Tetragonal CaCoCO2 from first principles

This crystal was modelled from SrCoCO2 (P4/mmm; itself made from SrCoO3 by substitution) by replacing Sr by Ca.

PBE: plane-wave DFT (VASP), gave the structure
CHGNet 0.3.0: machine-learned potential, relaxed for itself

Computing times, on virtual CPUs of a shared server
Method | k-points | One run
PBE (VASP) | 9×9×10 | 2.9 min on 1 CPU
CHGNet 0.3.0 | n/a | under 1 s on 1 CPU
One run is the wall time to compute the 5-atom cell from scratch, at fixed geometry with those k-points, plus any analysis of its bands, orbitals and charges, which differs between methods.

A machine-learned potential finds that this structure, once disturbed, distorts and gains at least 564 meV per atom. The formation energy's elemental references include diamond-cubic C. The density of states is a broadened average over interpolated bands, and can be 20% or more from the value at the Fermi level itself. Bulk CaCoCO2 was computed with parallel spins. At its relaxed geometry under PBE, the lower of two antiparallel starts ends within 15 meV per magnetic atom, so the true order is left open.

The crystal is tetragonal (P4/mmm). Its primitive cell in extended XYZ format, in Å:
5
Lattice="3.992 0 0 0 3.992 0 0 0 3.4906" pbc="T T T"
C 0 0 1.745
O 0 1.996 0
O 1.996 0 0
Co 0 0 0
Ca 1.996 1.996 1.745

At 0 K, CHGNet 0.3.0 finds it unstable, with imaginary vibration at the zone centre (down to 350i cm⁻¹).

Property | Method and value
Formation energy (eV/atom) | PBE gives −0.636
Spin moment per atom (μB) | PBE gives 0.05
Volume per atom (Å³) | PBE gives 11.13, CHGNet 0.3.0 gives 10.59
Bulk modulus (GPa) | CHGNet 0.3.0 gives 145
Density of states at E_F (states/eV per atom) | PBE gives 0.62

It has no band gap in PBE, and the states at the Fermi level are mainly Co d.